Relaxed structures: Cs2Hg2Br2I3Cl

A uniaxial stress strained Cs2Hg2Br2I3Cl along [001]. Positive strain is tensile. Indices refer to the conventional cell of the ordered crystal (Pm). The atoms and the rest of the lattice relaxed, so that the only stress is the imposed one.

Cs2Hg2Br2I3Cl (Pm), -1.6% uniaxial strain along [001], relaxed in r2SCAN (VASP):
{"group": "Pm", "cell": {"a": 8.068, "b": 6.801, "c": 8.598, "beta": 107.63}, "sites": [["Br", "1a", 0.4149, 0, 0.3788], ["Br", "1b", 0.6128, 0.5, 0.6544], ["Cl", "1b", 0.0868, 0.5, 0.7063], ["Cs", "1a", 0.8389, 0, 0.7057], ["Cs", "1b", 0.1856, 0.5, 0.3364], ["Hg", "1a", 0.5728, 0, 0.157], ["Hg", "1b", 0.4062, 0.5, 0.836], ["I", "1a", 0.3755, 0, 0.8297], ["I", "1a", 0.9282, 0, 0.2308], ["I", "1b", 0.5781, 0.5, 0.1649]]}

Cs2Hg2Br2I3Cl (Pm), -1.6% uniaxial strain along [001], relaxed in PBEsol (VASP):
{"group": "Pm", "cell": {"a": 7.904, "b": 6.61, "c": 8.513, "beta": 106.18}, "sites": [["Br", "1a", 0.4091, 0, 0.3857], ["Br", "1b", 0.6137, 0.5, 0.6427], ["Cl", "1b", 0.0849, 0.5, 0.7073], ["Cs", "1a", 0.8386, 0, 0.7015], ["Cs", "1b", 0.1868, 0.5, 0.3409], ["Hg", "1a", 0.5718, 0, 0.1606], ["Hg", "1b", 0.407, 0.5, 0.8319], ["I", "1a", 0.3819, 0, 0.8334], ["I", "1a", 0.9311, 0, 0.2362], ["I", "1b", 0.575, 0.5, 0.1598]]}

Cs2Hg2Br2I3Cl (Pm), -1.6% uniaxial strain along [001], relaxed in HSE06 (VASP) (doubtful: it relaxed to a cell whose proportions differ from the given one's by over 8%):
{"group": "Pm", "cell": {"a": 8.04, "b": 6.787, "c": 9.402, "beta": 109.38}, "sites": [["Br", "1a", 0.4543, 0, 0.3696], ["Br", "1b", 0.6046, 0.5, 0.6837], ["Cl", "1b", 0.0776, 0.5, 0.6801], ["Cs", "1a", 0.8279, 0, 0.7283], ["Cs", "1b", 0.2032, 0.5, 0.3562], ["Hg", "1a", 0.5857, 0, 0.1534], ["Hg", "1b", 0.3897, 0.5, 0.8402], ["I", "1a", 0.3664, 0, 0.8524], ["I", "1a", 0.9378, 0, 0.1913], ["I", "1b", 0.5526, 0.5, 0.1448]]}

Cs2Hg2Br2I3Cl (Pm), -0.8% uniaxial strain along [001], relaxed in r2SCAN (VASP):
{"group": "Pm", "cell": {"a": 8.067, "b": 6.795, "c": 8.668, "beta": 107.87}, "sites": [["Br", "1a", 0.416, 0, 0.378], ["Br", "1b", 0.6128, 0.5, 0.6561], ["Cl", "1b", 0.0865, 0.5, 0.7041], ["Cs", "1a", 0.8397, 0, 0.7048], ["Cs", "1b", 0.1863, 0.5, 0.3383], ["Hg", "1a", 0.5719, 0, 0.1568], ["Hg", "1b", 0.4063, 0.5, 0.8358], ["I", "1a", 0.3769, 0, 0.8304], ["I", "1a", 0.9281, 0, 0.2323], ["I", "1b", 0.5755, 0.5, 0.1634]]}

Cs2Hg2Br2I3Cl (Pm), -0.8% uniaxial strain along [001], relaxed in PBEsol (VASP):
{"group": "Pm", "cell": {"a": 7.906, "b": 6.603, "c": 8.582, "beta": 106.42}, "sites": [["Br", "1a", 0.4102, 0, 0.3843], ["Br", "1b", 0.6134, 0.5, 0.645], ["Cl", "1b", 0.0844, 0.5, 0.7051], ["Cs", "1a", 0.839, 0, 0.6995], ["Cs", "1b", 0.1879, 0.5, 0.3427], ["Hg", "1a", 0.5714, 0, 0.1602], ["Hg", "1b", 0.4067, 0.5, 0.832], ["I", "1a", 0.3832, 0, 0.8342], ["I", "1a", 0.9312, 0, 0.2386], ["I", "1b", 0.5727, 0.5, 0.1584]]}

Cs2Hg2Br2I3Cl (Pm), -0.8% uniaxial strain along [001], relaxed in HSE06 (VASP) (doubtful: it relaxed to a cell whose proportions differ from the given one's by over 8%):
{"group": "Pm", "cell": {"a": 8.032, "b": 6.775, "c": 9.479, "beta": 109.58}, "sites": [["Br", "1a", 0.4578, 0, 0.3688], ["Br", "1b", 0.6042, 0.5, 0.6861], ["Cl", "1b", 0.0763, 0.5, 0.678], ["Cs", "1a", 0.8273, 0, 0.7297], ["Cs", "1b", 0.2049, 0.5, 0.3579], ["Hg", "1a", 0.5868, 0, 0.1529], ["Hg", "1b", 0.388, 0.5, 0.8404], ["I", "1a", 0.3655, 0, 0.8539], ["I", "1a", 0.9389, 0, 0.1892], ["I", "1b", 0.5503, 0.5, 0.1431]]}

Cs2Hg2Br2I3Cl (Pm), +0.8% uniaxial strain along [001], relaxed in r2SCAN (VASP):
{"group": "Pm", "cell": {"a": 8.065, "b": 6.778, "c": 8.809, "beta": 108.72}, "sites": [["Br", "1a", 0.4226, 0, 0.3748], ["Br", "1b", 0.6125, 0.5, 0.665], ["Cl", "1b", 0.0829, 0.5, 0.6982], ["Cs", "1a", 0.8401, 0, 0.7104], ["Cs", "1b", 0.1889, 0.5, 0.343], ["Hg", "1a", 0.5734, 0, 0.1551], ["Hg", "1b", 0.4034, 0.5, 0.8379], ["I", "1a", 0.3746, 0, 0.8305], ["I", "1a", 0.93, 0, 0.2222], ["I", "1b", 0.5717, 0.5, 0.163]]}

Cs2Hg2Br2I3Cl (Pm), +0.8% uniaxial strain along [001], relaxed in PBEsol (VASP):
{"group": "Pm", "cell": {"a": 7.911, "b": 6.593, "c": 8.72, "beta": 106.97}, "sites": [["Br", "1a", 0.411, 0, 0.3814], ["Br", "1b", 0.6132, 0.5, 0.6491], ["Cl", "1b", 0.0841, 0.5, 0.7004], ["Cs", "1a", 0.8402, 0, 0.6925], ["Cs", "1b", 0.1897, 0.5, 0.3455], ["Hg", "1a", 0.5699, 0, 0.1598], ["Hg", "1b", 0.4066, 0.5, 0.8319], ["I", "1a", 0.3866, 0, 0.8362], ["I", "1a", 0.9309, 0, 0.2477], ["I", "1b", 0.5678, 0.5, 0.1554]]}

Cs2Hg2Br2I3Cl (Pm), +0.8% uniaxial strain along [001], relaxed in HSE06 (VASP) (doubtful: it relaxed to a cell whose proportions differ from the given one's by over 8%):
{"group": "Pm", "cell": {"a": 8.016, "b": 6.752, "c": 9.632, "beta": 110.0}, "sites": [["Br", "1a", 0.4643, 0, 0.3675], ["Br", "1b", 0.6036, 0.5, 0.6908], ["Cl", "1b", 0.074, 0.5, 0.6739], ["Cs", "1a", 0.8262, 0, 0.7315], ["Cs", "1b", 0.2079, 0.5, 0.361], ["Hg", "1a", 0.5885, 0, 0.1524], ["Hg", "1b", 0.385, 0.5, 0.8406], ["I", "1a", 0.3641, 0, 0.8568], ["I", "1a", 0.941, 0, 0.1858], ["I", "1b", 0.5453, 0.5, 0.1398]]}

Cs2Hg2Br2I3Cl (Pm), +1.6% uniaxial strain along [001], relaxed in PBEsol (VASP):
{"group": "Pm", "cell": {"a": 7.912, "b": 6.585, "c": 8.789, "beta": 107.13}, "sites": [["Br", "1a", 0.4121, 0, 0.3802], ["Br", "1b", 0.6131, 0.5, 0.6515], ["Cl", "1b", 0.0835, 0.5, 0.6983], ["Cs", "1a", 0.8404, 0, 0.6905], ["Cs", "1b", 0.1912, 0.5, 0.3474], ["Hg", "1a", 0.5698, 0, 0.1595], ["Hg", "1b", 0.4058, 0.5, 0.8319], ["I", "1a", 0.3872, 0, 0.8377], ["I", "1a", 0.9313, 0, 0.2494], ["I", "1b", 0.5656, 0.5, 0.1536]]}

Cs2Hg2Br2I3Cl (Pm), +1.6% uniaxial strain along [001], other dimensions held, relaxed in PBEsol (VASP):
{"group": "Pm", "cell": {"a": 7.923, "b": 6.6, "c": 8.789, "beta": 107.08}, "sites": [["Br", "1a", 0.4117, 0, 0.3795], ["Br", "1b", 0.6128, 0.5, 0.6516], ["Cl", "1b", 0.0842, 0.5, 0.6984], ["Cs", "1a", 0.8394, 0, 0.6897], ["Cs", "1b", 0.1916, 0.5, 0.3473], ["Hg", "1a", 0.5701, 0, 0.1592], ["Hg", "1b", 0.4058, 0.5, 0.8322], ["I", "1a", 0.3875, 0, 0.8379], ["I", "1a", 0.931, 0, 0.2506], ["I", "1b", 0.5658, 0.5, 0.1535]]}
